Computed properties of Ga3BP4 (Cm)

This crystal was derived from BP (P63mc) by replacing 75% of the B by Ga in an ordered pattern.

We optimised the atoms and lattice with plane-wave r2SCAN in VASP, keeping the symmetry. We then ran the hybrid HSE06 (VASP) on the result. For comparison we relaxed it with PBEsol (VASP).

Computing times, on virtual CPUs of a shared Intel Xeon server
Method | k-points | One run
r2SCAN (VASP) | 8×8×8 | 2.3 min on 6 CPUs
PBEsol (VASP) | 8×8×8 | 3.1 min on 2 CPUs
HSE06 (VASP) | 4×4×4 | 7.3 min on 16 CPUs
One run is the wall time to compute the 8-atom cell from scratch, at fixed geometry with those k-points, plus any analysis of its bands, orbitals and charges, which differs between methods.

The formation energy's elemental references include orthorhombic P. The thermal expansion is from quasi-harmonic theory to first order, for the perfect crystal. Against 74 measured crystals, r2SCAN's mean coefficient was typically 10% off, and one time in ten 30% or more. PBEsol's was no worse, at 9% and 21%. The phonons were computed in supercells, with k-meshes of their own. The learned potential's expansion is only a rough guide: typically 10% off PBEsol's, and at times a third or more.

Method | Band gap (eV) | Formation energy (eV/atom) | Volume per atom (Å³) | Mean linear thermal expansion coefficient at 300 K (10⁻⁶/K)
r2SCAN | 0.90 | −0.334 | 17.93 | 4.75
HSE06 | 1.42 | n/a | n/a | n/a
PBEsol | 0.57 | −0.246 | 17.73 | 4.27

In r2SCAN the gap is nearly direct in this ordered cell; the valence edge is mainly P p.

At 0 K, r2SCAN finds no imaginary vibration at the zone centre. Its r2SCAN energy of mixing from BP and GaP in the P63mc structure is +170 meV/atom.

The crystal is monoclinic (Cm). Its primitive cell in POSCAR format:
Ga3BP4
1.0
-3.6725 0 0
0 6.4022 -0.0371
1.8362 -3.1656 -6.0812
Ga B P
3 1 4
Direct
0.9933 0.3301 0.9865
0.5052 0.8394 0.0103
0.7503 0.4196 0.5005
0.2486 0.9066 0.4972
0.8003 0.1066 0.6006
0.3116 0.6734 0.6232
0.0804 0.7427 0.1609
0.562 0.2332 0.124